Computed properties of Rb3GaH6 (Fm-3m)

This crystal was modelled from Rb3RhH6 (Fm-3m) by replacing Rh by Ga.

Method
Structure relaxed by r2SCAN in our DFT code. Also run on that structure: the hybrid HSE06 (our DFT code). Relaxed separately: PBEsol (our DFT code) and the machine-learned potential PET-OMat-S.

Computing times, on virtual CPUs of a shared Intel Xeon server
Method | k-points | One run
r2SCAN (our DFT code) | 5×5×5 | 38 s on 1 CPU
PBEsol (our DFT code) | 5×5×5 | 23 s on 1 CPU
r2SCAN+SOC (VASP) | 5×5×5 | not given
TASK (VASP) | 5×5×5 | not given
HSE06 (our DFT code) | 3×3×3 | 35 s on 1 CPU
DSH (VASP) | 3×3×3 | not given
PET-OMat-S | n/a | under 1 s on 1 CPU
One run is the wall time to compute the 10-atom cell from scratch, at fixed geometry with those k-points, plus any analysis of its bands, orbitals and charges, which differs between methods. One run of DSH (VASP) leaves out the run for its permittivity.

Properties
Property | r2SCAN | HSE06 | PBEsol | PET-OMat-S
Band gap (eV) | 2.01 | 2.55 | 1.36 | n/a
Formation energy (eV/atom) | −0.164 | n/a | −0.116 | −0.099
Volume per atom (Å³) | 17.19 | n/a | 16.75 | 17.90
Mean static permittivity | 11.0 | n/a | 13.7 | n/a
Bulk modulus (GPa) | n/a | n/a | 22 | 22
Harmonic-mean electron mass (m_e) | 0.348 | n/a | 0.327 | n/a
Long-wavelength refractive index | 1.80 | n/a | 1.92 | n/a
Shear modulus (GPa) | n/a | n/a | 6 | 11
Debye temperature from elasticity (K) | n/a | n/a | 182 | 235
Highest TO phonon at Γ (cm⁻¹) | 1549 | n/a | 1517 | 1456

In r2SCAN the gap is indirect; the valence edge is mainly H s; the conduction edge is mainly Rb s and Ga s. The hybrid DSH in the program VASP disagrees on the band gap, giving 4.13 eV. TASK in the program VASP disagrees on the band gap, giving 3.63 eV.

Stability
At 0 K, r2SCAN finds it unstable, with imaginary vibration at the zone centre (down to 149i cm⁻¹).

Structure
Cubic, Fm-3m (No. 225), with a = 8.826 Å
H 24e (0, 0, 0.299)
Rb 4a (0, 0, 0), 8c (1/4, 1/4, 1/4)
Ga 4b (0, 0, 1/2)

Ga has 6 H at 1.77 Å.